Relaxed structures: Ga4BAs5

One point defect at a time was put into Ga4BAs5: Ga-on-B antisite; Ga vacancy (site 3 of 4); As vacancy (site 3 of 5). The perfect cell has 70 atoms. Its lattice was held, and the atoms relaxed.

A neutral Ga-on-B antisite in Ga4BAs5 (R3m), 70-atom cell, relaxed in r2SCAN:
{"group": "R3", "cell": {"a": 10.302, "c": 47.873}, "sites": [["As", "3a", 0, 0, 0.1216], ["As", "3a", 0, 0, 0.3166], ["As", "3a", 0, 0, 0.5241], ["As", "3a", 0, 0, 0.7195], ["As", "3a", 0, 0, 0.9216], ["As", "9b", 0.0457, 0.2371, 0.5935], ["As", "9b", 0.0469, 0.2374, 0.1908], ["As", "9b", 0.0481, 0.2383, 0.7884], ["As", "9b", 0.0515, 0.2383, 0.3868], ["As", "9b", 0.0531, 0.2646, 0.9843], ["As", "9b", 0.1409, 0.7155, 0.5236], ["As", "9b", 0.1414, 0.7104, 0.3167], ["As", "9b", 0.1435, 0.7144, 0.9268], ["As", "9b", 0.1437, 0.7167, 0.1217], ["As", "9b", 0.1438, 0.7146, 0.7189], ["B", "9b", 0.0374, 0.2312, 0.6368], ["B", "9b", 0.1499, 0.7143, 0.97], ["Ga", "3a", 0, 0, 0.1725], ["Ga", "3a", 0, 0, 0.3681], ["Ga", "3a", 0, 0, 0.5751], ["Ga", "3a", 0, 0, 0.7704], ["Ga", "3a", 0, 0, 0.9714], ["Ga", "9b", 0.0477, 0.2376, 0.2417], ["Ga", "9b", 0.0483, 0.2382, 0.8394], ["Ga", "9b", 0.0493, 0.2442, 0.0352], ["Ga", "9b", 0.05, 0.2386, 0.4374], ["Ga", "9b", 0.1398, 0.7159, 0.5743], ["Ga", "9b", 0.1431, 0.7134, 0.3678], ["Ga", "9b", 0.1435, 0.7146, 0.7699], ["Ga", "9b", 0.1448, 0.7165, 0.1724]]}

A neutral Ga-on-B antisite in Ga4BAs5 (R3m), 70-atom cell, relaxed in PBEsol:
{"group": "R3", "cell": {"a": 10.27, "c": 47.846}, "sites": [["As", "3a", 0, 0, 0.0784], ["As", "3a", 0, 0, 0.2805], ["As", "3a", 0, 0, 0.4758], ["As", "3a", 0, 0, 0.6836], ["As", "3a", 0, 0, 0.8785], ["As", "9b", 0.0434, 0.8078, 0.3502], ["As", "9b", 0.0477, 0.8101, 0.7396], ["As", "9b", 0.0481, 0.8105, 0.9479], ["As", "9b", 0.049, 0.8074, 0.143], ["As", "9b", 0.0505, 0.8104, 0.545], ["As", "9b", 0.1207, 0.4005, 0.6825], ["As", "9b", 0.1419, 0.4296, 0.0729], ["As", "9b", 0.1429, 0.4294, 0.4757], ["As", "9b", 0.1433, 0.4284, 0.8782], ["As", "9b", 0.1468, 0.4284, 0.2799], ["B", "9b", 0.0469, 0.8161, 0.6965], ["B", "9b", 0.1397, 0.4358, 0.0297], ["Ga", "3a", 0, 0, 0.0285], ["Ga", "3a", 0, 0, 0.2296], ["Ga", "3a", 0, 0, 0.4249], ["Ga", "3a", 0, 0, 0.6321], ["Ga", "3a", 0, 0, 0.8275], ["Ga", "9b", 0.0468, 0.8099, 0.2991], ["Ga", "9b", 0.0481, 0.8104, 0.8969], ["Ga", "9b", 0.0494, 0.806, 0.0922], ["Ga", "9b", 0.0502, 0.8117, 0.4943], ["Ga", "9b", 0.1383, 0.4222, 0.6317], ["Ga", "9b", 0.1435, 0.4292, 0.4249], ["Ga", "9b", 0.1436, 0.4285, 0.8272], ["Ga", "9b", 0.1449, 0.4279, 0.2293]]}

A neutral Ga vacancy (site 3 of 4) in Ga4BAs5 (R3m), 70-atom cell, relaxed in r2SCAN:
{"group": "R3", "cell": {"a": 10.302, "c": 47.873}, "sites": [["As", "3a", 0, 0, 0.0697], ["As", "3a", 0, 0, 0.2643], ["As", "3a", 0, 0, 0.4598], ["As", "3a", 0, 0, 0.6668], ["As", "3a", 0, 0, 0.8671], ["As", "9b", 0.0396, 0.2048, 0.9299], ["As", "9b", 0.0458, 0.2381, 0.3334], ["As", "9b", 0.0476, 0.2382, 0.7362], ["As", "9b", 0.0482, 0.2385, 0.1264], ["As", "9b", 0.0506, 0.2402, 0.529], ["As", "9b", 0.1418, 0.7158, 0.8623], ["As", "9b", 0.1423, 0.7135, 0.0697], ["As", "9b", 0.1438, 0.7141, 0.4597], ["As", "9b", 0.1438, 0.7137, 0.6669], ["As", "9b", 0.1445, 0.7192, 0.2643], ["B", "3a", 0, 0, 0.1129], ["B", "9b", 0.0471, 0.2369, 0.7795], ["B", "9b", 0.1427, 0.7141, 0.1129], ["Ga", "3a", 0, 0, 0.3152], ["Ga", "3a", 0, 0, 0.5112], ["Ga", "3a", 0, 0, 0.7176], ["Ga", "9b", 0.0467, 0.2378, 0.3843], ["Ga", "9b", 0.047, 0.2368, 0.9804], ["Ga", "9b", 0.0484, 0.2389, 0.1778], ["Ga", "9b", 0.0544, 0.2488, 0.5803], ["Ga", "9b", 0.1416, 0.7142, 0.3153], ["Ga", "9b", 0.1428, 0.7142, 0.7177], ["Ga", "9b", 0.1449, 0.7261, 0.9135], ["Ga", "9b", 0.1513, 0.7117, 0.5112]]}

A neutral Ga vacancy (site 3 of 4) in Ga4BAs5 (R3m), 70-atom cell, relaxed in PBEsol:
{"group": "R3", "cell": {"a": 10.27, "c": 47.846}, "sites": [["As", "3a", 0, 0, 0.1313], ["As", "3a", 0, 0, 0.3332], ["As", "3a", 0, 0, 0.5404], ["As", "3a", 0, 0, 0.7359], ["As", "3a", 0, 0, 0.93], ["As", "9b", 0.0464, 0.8087, 0.5967], ["As", "9b", 0.0468, 0.8108, 0.9997], ["As", "9b", 0.0473, 0.8108, 0.207], ["As", "9b", 0.0495, 0.8082, 0.8043], ["As", "9b", 0.0535, 0.8111, 0.4024], ["As", "9b", 0.14, 0.4284, 0.3334], ["As", "9b", 0.1427, 0.4284, 0.9301], ["As", "9b", 0.1431, 0.4281, 0.5404], ["As", "9b", 0.144, 0.426, 0.1376], ["As", "9b", 0.175, 0.4715, 0.7374], ["B", "3a", 0, 0, 0.8869], ["B", "9b", 0.0472, 0.8092, 0.5535], ["B", "9b", 0.1436, 0.4298, 0.887], ["Ga", "3a", 0, 0, 0.2824], ["Ga", "3a", 0, 0, 0.4889], ["Ga", "3a", 0, 0, 0.6849], ["Ga", "9b", 0.0443, 0.8197, 0.1554], ["Ga", "9b", 0.0474, 0.8079, 0.3515], ["Ga", "9b", 0.0475, 0.8095, 0.949], ["Ga", "9b", 0.063, 0.813, 0.753], ["Ga", "9b", 0.1381, 0.4161, 0.0863], ["Ga", "9b", 0.1418, 0.429, 0.2824], ["Ga", "9b", 0.1429, 0.4276, 0.4889], ["Ga", "9b", 0.144, 0.4306, 0.6869]]}

A neutral As vacancy (site 3 of 5) in Ga4BAs5 (R3m), 70-atom cell, spin-polarized, relaxed in r2SCAN:
{"group": "R3", "cell": {"a": 10.302, "c": 47.873}, "sites": [["As", "3a", 0, 0, 0.0698], ["As", "3a", 0, 0, 0.2641], ["As", "3a", 0, 0, 0.4596], ["As", "3a", 0, 0, 0.6667], ["As", "9b", 0.0463, 0.2346, 0.9312], ["As", "9b", 0.047, 0.2375, 0.3338], ["As", "9b", 0.0472, 0.2378, 0.7361], ["As", "9b", 0.0489, 0.2393, 0.1263], ["As", "9b", 0.0589, 0.2485, 0.5287], ["As", "9b", 0.1418, 0.7132, 0.07], ["As", "9b", 0.1422, 0.7141, 0.6672], ["As", "9b", 0.1426, 0.7148, 0.2643], ["As", "9b", 0.1446, 0.7275, 0.862], ["As", "9b", 0.1476, 0.7124, 0.4595], ["B", "3a", 0, 0, 0.113], ["B", "9b", 0.0459, 0.2329, 0.7793], ["B", "9b", 0.1452, 0.7173, 0.1133], ["Ga", "3a", 0, 0, 0.3153], ["Ga", "3a", 0, 0, 0.5107], ["Ga", "3a", 0, 0, 0.7176], ["Ga", "3a", 0, 0, 0.9101], ["Ga", "9b", 0.0468, 0.2373, 0.3848], ["Ga", "9b", 0.0472, 0.2371, 0.9823], ["Ga", "9b", 0.0482, 0.2396, 0.5798], ["Ga", "9b", 0.0584, 0.2442, 0.1775], ["Ga", "9b", 0.1428, 0.7143, 0.7182], ["Ga", "9b", 0.1429, 0.7151, 0.3154], ["Ga", "9b", 0.1439, 0.7173, 0.9131], ["Ga", "9b", 0.1712, 0.7045, 0.511]]}

A neutral As vacancy (site 3 of 5) in Ga4BAs5 (R3m), 70-atom cell, spin-polarized, relaxed in PBEsol:
{"group": "R3", "cell": {"a": 10.27, "c": 47.846}, "sites": [["As", "3a", 0, 0, 0.3331], ["As", "3a", 0, 0, 0.5406], ["As", "3a", 0, 0, 0.7358], ["As", "3a", 0, 0, 0.9299], ["As", "9b", 0.0457, 0.8079, 0.5963], ["As", "9b", 0.0458, 0.8145, 0.2071], ["As", "9b", 0.0474, 0.8088, 0.9994], ["As", "9b", 0.048, 0.8089, 0.4024], ["As", "9b", 0.062, 0.8115, 0.8047], ["As", "9b", 0.142, 0.4292, 0.3329], ["As", "9b", 0.1427, 0.4289, 0.9302], ["As", "9b", 0.1428, 0.4273, 0.5405], ["As", "9b", 0.1446, 0.4172, 0.138], ["As", "9b", 0.1473, 0.4352, 0.7359], ["B", "3a", 0, 0, 0.8867], ["B", "9b", 0.0502, 0.8115, 0.5531], ["B", "9b", 0.1461, 0.4334, 0.887], ["Ga", "3a", 0, 0, 0.0926], ["Ga", "3a", 0, 0, 0.2823], ["Ga", "3a", 0, 0, 0.4895], ["Ga", "3a", 0, 0, 0.6848], ["Ga", "9b", 0.0363, 0.8421, 0.1553], ["Ga", "9b", 0.0477, 0.8095, 0.9484], ["Ga", "9b", 0.0488, 0.8098, 0.3513], ["Ga", "9b", 0.0515, 0.811, 0.7537], ["Ga", "9b", 0.1415, 0.427, 0.0869], ["Ga", "9b", 0.1422, 0.4296, 0.2818], ["Ga", "9b", 0.1441, 0.4306, 0.6847], ["Ga", "9b", 0.1478, 0.4214, 0.4893]]}
